Tetragonal GeLaYO4 from first principles

GeLaYO4 was built from MgLaLuO4 (I4mm; itself made from MgLa2O4 by substitution) by replacing Lu by Y, then replacing Mg by Ge.

How was it computed?
VASP relaxed the cell in PBE, with PBE PAW potentials (O, Ge_d, Y_sv, La), a 520 eV cutoff, Gaussian smearing of 0.1 eV. A copy was also relaxed with the machine-learned potential SevenNet-0.

Computing times, on virtual CPUs of a shared server
Method | k-points | One run
PBE (VASP) | 10×10×10 | 2.6 min on 2 CPUs
SevenNet-0 | n/a | under 1 s on 1 CPU
One run is the wall time to compute the 7-atom cell from scratch, at fixed geometry with those k-points, plus any analysis of its bands, orbitals and charges, which differs between methods.

An atom moved by 0.9 Å as the cell relaxed, so its bonds may not be those that it was built with. The cell's proportions changed by 49% as it relaxed. A machine-learned potential finds that this structure, once disturbed, distorts and gains at least 35 meV per atom.

Where are the atoms?
The crystal is tetragonal (I4mm). Its primitive cell in JSON:
{"lattice_angstrom": [[0.0, -3.5801, 0.0], [-3.5801, 0.0, 0.0], [1.7901, -1.7901, -8.4325]], "species": ["O", "O", "O", "O", "Ge", "La", "Y"], "fractional": [[0.5498, 0.9502, 0.9003], [0.0498, 0.4502, 0.9003], [0.7827, 0.2173, 0.4346], [0.1817, 0.8183, 0.6367], [0.9966, 0.0034, 0.0068], [0.3065, 0.6935, 0.387], [0.6329, 0.3671, 0.7342]]}

What is known of its stability?
At 0 K, SevenNet-0 finds it unstable against strain.

What does the calculation predict?
Property | Method and value
Band gap (eV) | PBE gives 0.61
Formation energy (eV/atom) | PBE gives −2.620
Volume per atom (Å³) | PBE gives 15.44, SevenNet-0 gives 14.25

In PBE the gap is nearly direct; the valence edge is mainly O p; the conduction edge is mainly La d. Local-orbital LDA in the program CP2K disagrees on the band gap, giving 0.25 eV.